Relaxed structures: InScSTe2

Biaxial strain was applied to a sheet of InScSTe2 in its plane. Positive strain is tensile. Only the atoms relaxed in the strained cells.

A sheet of InScSTe2, -2% biaxial strain in its plane, relaxed in PBEsol (GPAW):
5
Lattice="3.9536 0 0 -1.9768 3.4239 0 0 0 19.8062" pbc="T T F"
S 0 2.283 6.691
Sc 1.977 1.141 7.693
Te 0 0 9.679
In 0 2.283 11.717
Te 1.977 1.141 13.325

A sheet of InScSTe2, -1% biaxial strain in its plane, relaxed in PBEsol (GPAW):
5
Lattice="3.9939 0 0 -1.997 3.4588 0 0 0 19.8062" pbc="T T F"
S 0 2.306 6.726
Sc 1.997 1.153 7.7
Te 0 0 9.676
In 0 2.306 11.708
Te 1.997 1.153 13.296

A sheet of InScSTe2, +1% biaxial strain in its plane, relaxed in PBEsol (GPAW):
5
Lattice="4.0746 0 0 -2.0373 3.5287 0 0 0 19.8062" pbc="T T F"
S 0 2.352 6.797
Sc 2.037 1.176 7.713
Te 0 0 9.67
In 0 2.352 11.689
Te 2.037 1.176 13.237

A sheet of InScSTe2, +2% biaxial strain in its plane, relaxed in PBEsol (GPAW):
5
Lattice="4.115 0 0 -2.0575 3.5637 0 0 0 19.8062" pbc="T T F"
S 0 2.376 6.832
Sc 2.057 1.188 7.719
Te 0 0 9.667
In 0 2.376 11.68
Te 2.057 1.188 13.208
